Li6Mn5O10 (P1)

The starting structure is Materials Project mp-753134.

VASP relaxed the atoms and the lattice in PBE+U, with PBE PAW potentials (Li_sv, O, Mn_pv), a 520 eV cutoff, Gaussian smearing of 0.05 eV, U = 3.9 eV on Mn d and 4×4×5 k-points along the computed cell's own vectors. r2SCAN was run once at that geometry, with no U, from the same starting spins. The spins are collinear and spin–orbit coupling is left out, so no moment has an orbital part. An atom's moment is the part within a sphere round it, so the atoms' moments needn't add up to the cell's. In a test, such moments on V to Ni lay typically 0.2 to 0.4 μB from measured ordered moments. In a test, a search of spin orders like the one below ended with antiparallel spins for three in four known antiferromagnets, and with parallel ones for seven in eight ferromagnets.

Computing times, on virtual CPUs of a shared server
Method | k-points | Work | Runs | Total CPU time
PBE+U (VASP) | 4×4×5 | 1 cell of 21 atoms, relaxed | 6 | 3.2 h
r2SCAN (VASP) | 4×4×5 | 1 cell of 21 atoms, fixed geometry | 1 | 80 min
A total includes any relaxation, mostly from another method's geometry, and further runs for band edges, spin states, other properties or references, whose cells and meshes can differ.

The relaxed crystal lies within 0.1 Å of the higher symmetry Cm. In a test of crystals so near a higher symmetry, about one in twenty had stopped over 1 meV per atom short of its minimum. The PBE+U formation energy is against the pure elements, each relaxed by the same method but with no U on Mn. It includes the fitted corrections of Wang et al. (2021) that the Materials Project uses: −0.687 eV for each O and −1.668 eV for each Mn. In a test on known compounds, such values lay typically 0.05 eV per atom from measured enthalpies, and over 0.18 in one case of ten. It doesn't show whether the crystal is stable against other compounds.

The crystal is triclinic (P1). Its 21-atom cell in POSCAR format:
Li6Mn5O10
1.0
2.8544 -7.3643 0
2.8541 7.3642 0.0018
-0.2503 0.0006 5.1632
Li O Mn
6 10 5
Direct
0.0844 0.2684 0.5982
0.1232 0.5537 0.4014
0.6788 0.882 0.4175
0.2685 0.0848 0.5982
0.5537 0.1231 0.4028
0.8814 0.6776 0.4183
0.3534 0.3533 0.789
0.0033 0.241 0.244
0.1673 0.5547 0.7723
0.6596 0.6594 0.1918
0.7663 0.9823 0.7709
0.4343 0.8273 0.2041
0.5533 0.1679 0.7734
0.2399 0.0008 0.247
0.8266 0.4344 0.2041
0.982 0.7661 0.7706
0.0206 0.018 0.0306
0.4269 0.6233 0.9701
0.2118 0.8038 0.9792
0.8036 0.2122 0.979
0.6225 0.4273 0.9706

Spin moments in μB, in the same order of atoms:
PBE+U: 0.00 0.00 0.00 0.00 0.00 0.00 0.02 0.03 0.03 0.02 0.06 0.03 −0.03 0.02 −0.03 −0.01 4.58 3.87 −3.83 3.84 −3.83
r2SCAN: 0.00 0.00 0.00 0.00 0.00 0.00 0.03 0.08 0.05 0.03 0.12 0.04 −0.05 0.00 −0.04 −0.04 4.46 3.75 −3.69 3.71 −3.68

Property | Method and value
Net spin moment of the 21-atom cell | PBE+U gives 5.00 μB, r2SCAN gives 4.98 μB
Formation energy | PBE+U gives −2.104 eV/atom
Volume | PBE+U gives 10.34 Å³ per atom

In PBE+U the state given has antiparallel spins that don't cancel, and a gap at the computed k-points. Its spins started with sizes of 5 μB on Mn. The crystal was first relaxed from a start with parallel spins, and two other patterns of signs were then tried at that geometry. The lower lay 20 meV per atom of Mn below the first state, so it was relaxed in its turn and is the one given. The first had parallel spins, with a net moment of 21.00 μB for this cell. An order that wasn't tried may lie lower. The relaxation kept the symmetry of the atoms and their starting spins. Any distortions of under 0.02 Å were then averaged out. The crystal started in the space group Cm and ended in P1. That change may belong to this one state at 0 K, and need not be seen in a sample.